Relaxed structures: AlSb

In strained AlSb, one Sb atom in 18 was replaced by S, Sn or Te. All runs used one cell of 36 atoms, in which the atoms and the lattice normal to the strained plane relaxed.

AlSb (P3m1), under +2.25% of biaxial strain in the (0001) plane, relaxed in LDA (VASP):
{"group": "P3m1", "cell": {"a": 4.418, "c": 7.038}, "sites": [["Al", "1b", "1/3", "2/3", 0.498], ["Al", "1c", "2/3", "1/3", 0.998], ["Sb", "1b", "1/3", "2/3", 0.877], ["Sb", "1c", "2/3", "1/3", 0.3772]]}

S substituting for Sb in AlSb (P3m1), under +2.25% of biaxial strain in the (0001) plane, 1 in 18, relaxed in LDA (VASP):
{"group": "R3m", "cell": {"a": 13.254, "c": 20.78}, "sites": [["Al", "3a", 0, 0, 0.0463], ["Al", "3a", 0, 0, 0.39], ["Al", "3a", 0, 0, 0.7235], ["Al", "9b", 0.2133, 0.1067, 0.8952], ["Al", "9b", 0.2196, 0.1098, 0.2205], ["Al", "9b", 0.2216, 0.1108, 0.5569], ["Al", "18c", 0.0002, 0.3351, 0.0575], ["S", "3a", 0, 0, 0.9293], ["Sb", "3a", 0, 0, 0.2623], ["Sb", "3a", 0, 0, 0.5967], ["Sb", "9b", 0.2193, 0.1097, 0.7664], ["Sb", "9b", 0.2194, 0.1097, 0.0914], ["Sb", "9b", 0.2217, 0.1108, 0.4297], ["Sb", "18c", 0.0001, 0.3353, 0.5961]]}

Sn substituting for Sb in AlSb (P3m1), under +2.25% of biaxial strain in the (0001) plane, 1 in 18, relaxed in LDA (VASP):
{"group": "R3m", "cell": {"a": 13.254, "c": 21.125}, "sites": [["Al", "3a", 0, 0, 0.0546], ["Al", "3a", 0, 0, 0.3896], ["Al", "3a", 0, 0, 0.7231], ["Al", "9b", 0.2184, 0.1092, 0.8896], ["Al", "9b", 0.2217, 0.4435, 0.8902], ["Al", "9b", 0.2221, 0.4441, 0.223], ["Al", "18c", 0.0008, 0.3336, 0.7226], ["Sb", "3a", 0, 0, 0.2632], ["Sb", "3a", 0, 0, 0.5966], ["Sb", "9b", 0.2217, 0.4435, 0.4297], ["Sb", "9b", 0.2218, 0.1109, 0.0973], ["Sb", "9b", 0.2221, 0.4442, 0.0965], ["Sb", "18c", 0.0011, 0.3334, 0.5963], ["Sn", "3a", 0, 0, 0.9304]]}

Te substituting for Sb in AlSb (P3m1), under +2.25% of biaxial strain in the (0001) plane, 1 in 18, relaxed in LDA (VASP):
{"group": "R3m", "cell": {"a": 13.254, "c": 20.948}, "sites": [["Al", "3a", 0, 0, 0.0593], ["Al", "3a", 0, 0, 0.3894], ["Al", "3a", 0, 0, 0.724], ["Al", "9b", 0.218, 0.4359, 0.5565], ["Al", "9b", 0.2209, 0.1105, 0.2218], ["Al", "9b", 0.2212, 0.1106, 0.5566], ["Al", "18c", 0.0002, 0.3323, 0.3903], ["Sb", "3a", 0, 0, 0.2623], ["Sb", "3a", 0, 0, 0.5972], ["Sb", "9b", 0.2214, 0.1107, 0.4297], ["Sb", "9b", 0.2217, 0.4433, 0.7611], ["Sb", "9b", 0.2218, 0.1109, 0.7632], ["Sb", "18c", 0.0005, 0.3315, 0.2633], ["Te", "3a", 0, 0, 0.9287]]}
